Crystal record: TiAuIn (F-43m)

The starting structure is a calculated one from the Alexandria database (agm002191171).

VASP relaxed the cell in r2SCAN, with PBE PAW potentials (Ti_sv, In_d, Au), a 450 eV cutoff, Gaussian smearing of 0.02 eV. A copy was also relaxed with PBEsol (Quantum ESPRESSO).

Computing times, on virtual CPUs of a shared Intel Xeon server
Method | k-points | One run
r2SCAN (VASP) | 8×8×8 | not given
PBEsol (Quantum ESPRESSO) | 8×8×8 | 61 s on 1 CPU
MS0 (VASP) | 8×8×8 | not given
SCAN (GPAW) | 8×8×8 | not given
HSE06 (VASP) | 5×5×5 | not given
G0W0@r2SCAN (VASP) | 6×6×6 | not given
evGW0@r2SCAN (VASP) | 4×4×4 | not given
RPA@r2SCAN (VASP) | n/a | not given
One run is the wall time to compute the 3-atom cell from scratch, at fixed geometry with those k-points, plus any analysis of its bands, orbitals and charges, which differs between methods. The RPA's time for a cell covers about twenty starts of its program, on the primitive cell and several k-meshes, which count as one run.

A mobility here is the drift mobility that phonons alone allow, with no impurities, defects or alloy disorder; a Hall mobility can be 0.6 to 2 times that. It is from the Boltzmann equation at the r2SCAN geometry, with bands fitted to a separate HSE06 run and spin–orbit coupling added. The phonons and couplings are PBEsol's, as the program for them takes no meta-GGA. The phonons are adjusted to match the speeds of sound and zone-centre vibrations of r2SCAN (VASP), and PBEsol's permittivity is lowered by a rule tuned to measured ones. In tests with r2SCAN the mobility was 0.7 to 1.2 times the highest measured one for the purest crystals (Si, Ge, GaAs and InP). Across 33 crystals this ratio was typically 1.3, as it was with PBEsol, and between 0.8 and 5 in four cases out of five. A change of under about 10% can be numerical.

data_TiAuIn
_symmetry_space_group_name_H-M 'F-43m'
_symmetry_Int_Tables_number 216
_cell_length_a 6.294
_cell_length_b 6.294
_cell_length_c 6.294
_cell_angle_alpha 90
_cell_angle_beta 90
_cell_angle_gamma 90
loop_
_atom_site_label
_atom_site_fract_x
_atom_site_fract_y
_atom_site_fract_z
Ti1 0 0 0
In1 0 0 0.5
Au1 0.25 0.25 0.25

At 0 K, r2SCAN finds no imaginary vibration at the zone centre. The RPA's numerical error is about 5 meV per atom in a crystal with a clear gap and 15 in one without, or at times three times that, so it doesn't resolve smaller differences. In RPA@r2SCAN (VASP), at the r2SCAN geometry, this crystal's formation energy from the elements is −0.301 eV/atom.

Method | Band gap (eV) | Formation energy (eV/atom) | Volume per atom (Å³) | Electron mobility at 300 K (mean over directions), in cm²/(V s)
r2SCAN | 0.53 | −0.390 | 20.78 | 260
PBEsol | 0.44 | −0.315 | 20.37 | n/a

In r2SCAN the gap is indirect; the valence edge is mainly Ti d; the conduction edge is mainly Ti d and Au d. The self-consistent evGW0@r2SCAN in the program VASP gives a band gap of 0.55 eV.